Relaxed structures: CoSi

In CoSi, one Co atom in 16 was replaced by Mg or Pb. All runs used one cell of 32 atoms, in which the atoms and the lattice relaxed.

Mg substituting for Co in CoSi (Pm-3m), 1 in 16, spin-polarized, relaxed in PBEsol:
{"group": "Fm-3m", "cell": {"a": 11.103}, "sites": [["Co", "4b", 0, 0, 0.5], ["Co", "8c", 0.25, 0.25, 0.25], ["Co", "24d", 0, 0.25, 0.25], ["Co", "24e", 0, 0, 0.2464], ["Mg", "4a", 0, 0, 0], ["Si", "32f", 0.124, 0.124, 0.376], ["Si", "32f", 0.1312, 0.1312, 0.1312]]}

Mg substituting for Co in CoSi (Pm-3m), 1 in 16, spin-polarized, relaxed in r2SCAN (doubtful):
{"group": "Fm-3m", "cell": {"a": 11.148}, "sites": [["Co", "4b", 0, 0, 0.5], ["Co", "8c", 0.25, 0.25, 0.25], ["Co", "24d", 0, 0.25, 0.25], ["Co", "24e", 0, 0, 0.2496], ["Mg", "4a", 0, 0, 0], ["Si", "32f", 0.1238, 0.1238, 0.3762], ["Si", "32f", 0.1303, 0.1303, 0.1303]]}

Pb substituting for Co in CoSi (Pm-3m), 1 in 16, spin-polarized, relaxed in PBEsol:
32
Lattice="5.8463 -0.0408 5.6933 0.0646 5.6592 5.588 0.0754 -5.73 5.6587" pbc="T T T"
Co 2.585 -0.195 3.064
Si 0.911 1.62 4.059
Si 1.08 -1.387 4.359
Co 0.492 -3.411 5.42
Co 2.871 -0.597 5.628
Co 0.092 0.143 5.677
Si 1.905 1.386 6.488
Si 1.387 -1.856 6.887
Si 1.61 -4.694 7.082
Si 1.231 4.068 7.198
Si 4.094 -1.525 7.413
Si 5.159 1.974 7.518
Co 3.196 3.132 7.613
Co 3.4 0.583 8.006
Co 0.789 0.331 8.125
Co 2.77 -3.187 8.435
Co 5.815 -0.106 8.588
Co 5.488 -2.792 8.755
Co 0.413 -2.117 8.916
Si 1.954 1.967 9.168
Si 2.442 -0.987 9.266
Si 3.898 3.535 9.74
Si 4.168 0.791 10.118
Si 3.604 -4.33 10.157
Co 2.314 -2.558 10.862
Si 4.551 -2.107 10.995
Co 3.07 2.329 11.449
Co 5.568 2.854 11.515
Co 3.335 -0.367 11.817
Si 4.575 1.375 12.948
Si 4.818 -0.948 13.4
Pb 5.834 -0.282 16.371

Pb substituting for Co in CoSi (Pm-3m), 1 in 16, spin-polarized, relaxed in r2SCAN (doubtful):
32
Lattice="5.8911 -0.0172 5.7415 0.0962 5.6682 5.6267 0.0941 -5.7058 5.6645" pbc="T T T"
Co 2.6 -0.191 3.088
Si 0.934 1.628 4.08
Si 1.083 -1.374 4.388
Co 0.553 -3.379 5.444
Co 2.916 -0.582 5.652
Co 0.109 0.172 5.687
Si 1.951 1.4 6.505
Si 1.434 -1.839 6.913
Si 1.638 -4.665 7.101
Si 1.265 4.096 7.266
Si 4.139 -1.502 7.456
Si 5.231 2.031 7.608
Co 3.236 3.161 7.633
Co 0.835 0.351 8.136
Co 3.45 0.613 8.052
Co 2.803 -3.157 8.461
Co 5.876 -0.066 8.655
Co 5.513 -2.777 8.829
Co 0.462 -2.084 8.964
Si 1.985 2.011 9.178
Si 2.489 -0.964 9.273
Si 3.95 3.555 9.774
Si 3.618 -4.291 10.175
Si 4.2 0.799 10.171
Co 2.372 -2.503 10.89
Si 4.612 -2.11 11.149
Co 3.167 2.361 11.517
Co 5.667 2.907 11.616
Co 3.406 -0.317 11.902
Si 4.649 1.41 13.035
Si 4.903 -0.911 13.477
Pb 5.914 -0.207 16.45
